Relaxed structures: Cu2ZnSiTe4

In Cu2ZnSiTe4, one Si atom in 4 was replaced by Co, Ni or Se. All runs used one cell of 32 atoms, in which the atoms and the lattice relaxed.

Cu2ZnSiTe4 (I-42m), relaxed in vdW-DF3-opt1 (Quantum ESPRESSO):
{"group": "I-42m", "cell": {"a": 5.978, "c": 11.841}, "sites": [["Cu", "4d", 0, 0.5, 0.25], ["Si", "2b", 0, 0, 0.5], ["Te", "8i", 0.2433, 0.2433, 0.6305], ["Zn", "2a", 0, 0, 0]]}

Co substituting for Si in Cu2ZnSiTe4 (I-42m), 1 in 4, spin-polarized, relaxed in r2SCAN (our DFT code):
{"group": "I-4m2", "cell": {"a": 8.427, "c": 23.818}, "sites": [["Co", "2a", 0, 0, 0], ["Cu", "16j", 0.2468, 0.2518, 0.3759], ["Si", "2b", 0, 0, 0.5], ["Si", "2c", 0, 0.5, 0.25], ["Si", "2d", 0, 0.5, 0.75], ["Te", "8i", 0, 0.2398, 0.0638], ["Te", "8i", 0, 0.2443, 0.5639], ["Te", "8i", 0, 0.2555, 0.314], ["Te", "8i", 0, 0.2592, 0.8161], ["Zn", "4e", 0, 0, 0.2478], ["Zn", "4f", 0, 0.5, 0.005]]}

Co substituting for Si in Cu2ZnSiTe4 (I-42m), 1 in 4, spin-polarized, relaxed in PBEsol (our DFT code):
{"group": "I-4m2", "cell": {"a": 8.372, "c": 23.431}, "sites": [["Co", "2a", 0, 0, 0], ["Cu", "16j", 0.2471, 0.2517, 0.1237], ["Si", "2b", 0, 0, 0.5], ["Si", "2c", 0, 0.5, 0.25], ["Si", "2d", 0, 0.5, 0.75], ["Te", "8i", 0, 0.2349, 0.0624], ["Te", "8i", 0, 0.2461, 0.5645], ["Te", "8i", 0, 0.2561, 0.3158], ["Te", "8i", 0, 0.2565, 0.8164], ["Zn", "4e", 0, 0, 0.2493], ["Zn", "4f", 0, 0.5, 0.005]]}

Co substituting for Si in Cu2ZnSiTe4 (I-42m), 1 in 4, spin-polarized, relaxed in r2SCAN+rVV10 (our DFT code):
{"group": "I-4m2", "cell": {"a": 8.385, "c": 23.683}, "sites": [["Co", "2a", 0, 0, 0], ["Cu", "16j", 0.2468, 0.2517, 0.3759], ["Si", "2b", 0, 0, 0.5], ["Si", "2c", 0, 0.5, 0.25], ["Si", "2d", 0, 0.5, 0.75], ["Te", "8i", 0, 0.2396, 0.0638], ["Te", "8i", 0, 0.245, 0.564], ["Te", "8i", 0, 0.255, 0.3141], ["Te", "8i", 0, 0.2587, 0.8163], ["Zn", "4e", 0, 0, 0.2478], ["Zn", "4f", 0, 0.5, 0.0049]]}

Ni substituting for Si in Cu2ZnSiTe4 (I-42m), 1 in 4, relaxed in r2SCAN (our DFT code):
{"group": "I-4m2", "cell": {"a": 8.465, "c": 23.447}, "sites": [["Cu", "16j", 0.2455, 0.2519, 0.1232], ["Ni", "2a", 0, 0, 0], ["Si", "2b", 0, 0, 0.5], ["Si", "2c", 0, 0.5, 0.25], ["Si", "2d", 0, 0.5, 0.75], ["Te", "8i", 0, 0.2363, 0.0614], ["Te", "8i", 0, 0.2439, 0.5643], ["Te", "8i", 0, 0.2574, 0.8162], ["Te", "8i", 0, 0.2577, 0.3153], ["Zn", "4e", 0, 0, 0.2494], ["Zn", "4f", 0, 0.5, 0.0047]]}

Ni substituting for Si in Cu2ZnSiTe4 (I-42m), 1 in 4, relaxed in PBEsol (our DFT code):
{"group": "I-4m2", "cell": {"a": 8.409, "c": 23.173}, "sites": [["Cu", "16j", 0.2458, 0.2516, 0.1233], ["Ni", "2a", 0, 0, 0], ["Si", "2b", 0, 0, 0.5], ["Si", "2c", 0, 0.5, 0.25], ["Si", "2d", 0, 0.5, 0.75], ["Te", "8i", 0, 0.2352, 0.0616], ["Te", "8i", 0, 0.2458, 0.5647], ["Te", "8i", 0, 0.256, 0.8169], ["Te", "8i", 0, 0.2564, 0.3161], ["Zn", "4e", 0, 0, 0.2495], ["Zn", "4f", 0, 0.5, 0.0051]]}

Ni substituting for Si in Cu2ZnSiTe4 (I-42m), 1 in 4, relaxed in r2SCAN+rVV10 (our DFT code):
{"group": "I-4m2", "cell": {"a": 8.424, "c": 23.308}, "sites": [["Cu", "16j", 0.2456, 0.2518, 0.1233], ["Ni", "2a", 0, 0, 0], ["Si", "2b", 0, 0, 0.5], ["Si", "2c", 0, 0.5, 0.25], ["Si", "2d", 0, 0.5, 0.75], ["Te", "8i", 0, 0.2363, 0.0615], ["Te", "8i", 0, 0.2446, 0.5644], ["Te", "8i", 0, 0.2569, 0.8163], ["Te", "8i", 0, 0.2571, 0.3155], ["Zn", "4e", 0, 0, 0.2494], ["Zn", "4f", 0, 0.5, 0.0047]]}

Ni substituting for Si in Cu2ZnSiTe4 (I-42m), 1 in 4, relaxed in HSE06 (our DFT code):
{"group": "I-4m2", "cell": {"a": 8.507, "c": 23.473}, "sites": [["Cu", "16j", 0.2433, 0.252, 0.1229], ["Ni", "2a", 0, 0, 0], ["Si", "2b", 0, 0, 0.5], ["Si", "2c", 0, 0.5, 0.25], ["Si", "2d", 0, 0.5, 0.75], ["Te", "8i", 0, 0.2389, 0.059], ["Te", "8i", 0, 0.2393, 0.5647], ["Te", "8i", 0, 0.2597, 0.8155], ["Te", "8i", 0, 0.261, 0.3148], ["Zn", "4e", 0, 0, 0.2498], ["Zn", "4f", 0, 0.5, 0.0009]]}

Se substituting for Si in Cu2ZnSiTe4 (I-42m), 1 in 4, relaxed in r2SCAN (our DFT code):
{"group": "I-4m2", "cell": {"a": 8.493, "c": 23.984}, "sites": [["Cu", "16j", 0.2453, 0.246, 0.3735], ["Se", "2a", 0, 0, 0], ["Si", "2b", 0, 0, 0.5], ["Si", "2c", 0, 0.5, 0.25], ["Si", "2d", 0, 0.5, 0.75], ["Te", "8i", 0, 0.2423, 0.5642], ["Te", "8i", 0, 0.2532, 0.3118], ["Te", "8i", 0, 0.2613, 0.0719], ["Te", "8i", 0, 0.2619, 0.8159], ["Zn", "4e", 0, 0, 0.2456], ["Zn", "4f", 0, 0.5, 0.0018]]}

Se substituting for Si in Cu2ZnSiTe4 (I-42m), 1 in 4, relaxed in PBEsol (our DFT code):
{"group": "I-4m2", "cell": {"a": 8.44, "c": 23.696}, "sites": [["Cu", "16j", 0.2457, 0.2458, 0.3734], ["Se", "2a", 0, 0, 0], ["Si", "2b", 0, 0, 0.5], ["Si", "2c", 0, 0.5, 0.25], ["Si", "2d", 0, 0.5, 0.75], ["Te", "8i", 0, 0.2434, 0.5649], ["Te", "8i", 0, 0.2522, 0.3126], ["Te", "8i", 0, 0.2606, 0.8166], ["Te", "8i", 0, 0.2621, 0.0721], ["Zn", "4e", 0, 0, 0.2457], ["Zn", "4f", 0, 0.5, 0.0013]]}

Se substituting for Si in Cu2ZnSiTe4 (I-42m), 1 in 4, relaxed in vdW-DF3-opt1 (Quantum ESPRESSO):
{"group": "I-4m2", "cell": {"a": 8.485, "c": 23.863}, "sites": [["Cu", "16j", 0.2457, 0.2457, 0.6265], ["Se", "2a", 0, 0, 0], ["Si", "2b", 0, 0, 0.5], ["Si", "2c", 0, 0.5, 0.25], ["Si", "2d", 0, 0.5, 0.75], ["Te", "8i", 0, 0.2439, 0.5647], ["Te", "8i", 0, 0.2517, 0.3124], ["Te", "8i", 0, 0.2602, 0.8165], ["Te", "8i", 0, 0.2622, 0.0719], ["Zn", "4e", 0, 0, 0.2457], ["Zn", "4f", 0, 0.5, 0.0013]]}

Se substituting for Si in Cu2ZnSiTe4 (I-42m), 1 in 4, relaxed in r2SCAN+rVV10 (our DFT code):
{"group": "I-4m2", "cell": {"a": 8.448, "c": 23.855}, "sites": [["Cu", "16j", 0.2452, 0.2457, 0.3734], ["Se", "2a", 0, 0, 0], ["Si", "2b", 0, 0, 0.5], ["Si", "2c", 0, 0.5, 0.25], ["Si", "2d", 0, 0.5, 0.75], ["Te", "8i", 0, 0.2427, 0.5643], ["Te", "8i", 0, 0.2524, 0.3119], ["Te", "8i", 0, 0.2616, 0.8161], ["Te", "8i", 0, 0.2617, 0.072], ["Zn", "4e", 0, 0, 0.2453], ["Zn", "4f", 0, 0.5, 0.0016]]}

Se substituting for Si in Cu2ZnSiTe4 (I-42m), 1 in 4, relaxed in HSE06 (our DFT code):
{"group": "I-4m2", "cell": {"a": 8.514, "c": 24.142}, "sites": [["Cu", "16j", 0.2454, 0.2461, 0.6264], ["Se", "2a", 0, 0, 0], ["Si", "2b", 0, 0, 0.5], ["Si", "2c", 0, 0.5, 0.25], ["Si", "2d", 0, 0.5, 0.75], ["Te", "8i", 0, 0.24, 0.5633], ["Te", "8i", 0, 0.2568, 0.3115], ["Te", "8i", 0, 0.2579, 0.0706], ["Te", "8i", 0, 0.2637, 0.8148], ["Zn", "4e", 0, 0, 0.2464], ["Zn", "4f", 0, 0.5, 0.0015]]}
